Relaxed structures: W3Ta5

Shear strain was applied to W3Ta5 between [001] and [010]. The strain is the decrease of the right angle between them, in hundredths of a radian. Indices refer to the conventional cell of the ordered crystal (P2/m). On the cubic axes of the simpler crystal in which Ta and W aren't told apart, [001] is of the type <111> and [010] is of the type <110>. Only the atoms relaxed in the strained cells.

W3Ta5 (P2/m), +1.5% shear strain between [001] and [010], relaxed in r2SCAN (VASP):
{"group": "P-1", "cell": {"a": 4.576, "b": 5.413, "c": 5.639, "alpha": 79.97, "beta": 89.14, "gamma": 89.85}, "sites": [["Ta", "1c", 0, 0.5, 0], ["Ta", "2i", 0.0002, 0.9851, 0.2529], ["Ta", "2i", 0.5, 0.2596, 0.3757], ["W", "1g", 0, 0.5, 0.5], ["W", "2i", 0.4998, 0.2414, 0.8808]]}

W3Ta5 (P2/m), +1.5% shear strain between [001] and [010], relaxed in PBE (VASP):
{"group": "P-1", "cell": {"a": 4.594, "b": 5.429, "c": 5.662, "alpha": 79.95, "beta": 89.14, "gamma": 89.85}, "sites": [["Ta", "1c", 0, 0.5, 0], ["Ta", "2i", 0.0001, 0.9863, 0.2525], ["Ta", "2i", 0.5, 0.2592, 0.3755], ["W", "1g", 0, 0.5, 0.5], ["W", "2i", 0.4998, 0.242, 0.8803]]}

W3Ta5 (P2/m), +3% shear strain between [001] and [010], relaxed in r2SCAN (VASP):
{"group": "P-1", "cell": {"a": 4.576, "b": 5.413, "c": 5.64, "alpha": 79.97, "beta": 88.28, "gamma": 89.7}, "sites": [["Ta", "1c", 0, 0.5, 0], ["Ta", "2i", 0.0004, 0.9852, 0.2529], ["Ta", "2i", 0.4999, 0.2596, 0.3757], ["W", "1g", 0, 0.5, 0.5], ["W", "2i", 0.4996, 0.2414, 0.8808]]}

W3Ta5 (P2/m), +3% shear strain between [001] and [010], relaxed in PBE (VASP):
{"group": "P-1", "cell": {"a": 4.594, "b": 5.429, "c": 5.663, "alpha": 79.95, "beta": 88.28, "gamma": 89.7}, "sites": [["Ta", "1c", 0, 0.5, 0], ["Ta", "2i", 0.0003, 0.9864, 0.2525], ["Ta", "2i", 0.5, 0.2592, 0.3754], ["W", "1g", 0, 0.5, 0.5], ["W", "2i", 0.4996, 0.2421, 0.8803]]}

W3Ta5 (P2/m), +4.5% shear strain between [001] and [010], relaxed in r2SCAN (VASP):
{"group": "P-1", "cell": {"a": 4.577, "b": 5.413, "c": 5.64, "alpha": 79.97, "beta": 87.42, "gamma": 89.55}, "sites": [["Ta", "1c", 0, 0.5, 0], ["Ta", "2i", 0.0007, 0.9854, 0.2527], ["Ta", "2i", 0.4998, 0.2595, 0.3756], ["W", "1g", 0, 0.5, 0.5], ["W", "2i", 0.4993, 0.2415, 0.8807]]}

W3Ta5 (P2/m), +4.5% shear strain between [001] and [010], relaxed in PBE (VASP):
{"group": "P-1", "cell": {"a": 4.595, "b": 5.429, "c": 5.664, "alpha": 79.95, "beta": 87.42, "gamma": 89.55}, "sites": [["Ta", "1c", 0, 0.5, 0], ["Ta", "2i", 0.0005, 0.9866, 0.2524], ["Ta", "2i", 0.4999, 0.2592, 0.3754], ["W", "1g", 0, 0.5, 0.5], ["W", "2i", 0.4994, 0.2422, 0.8802]]}
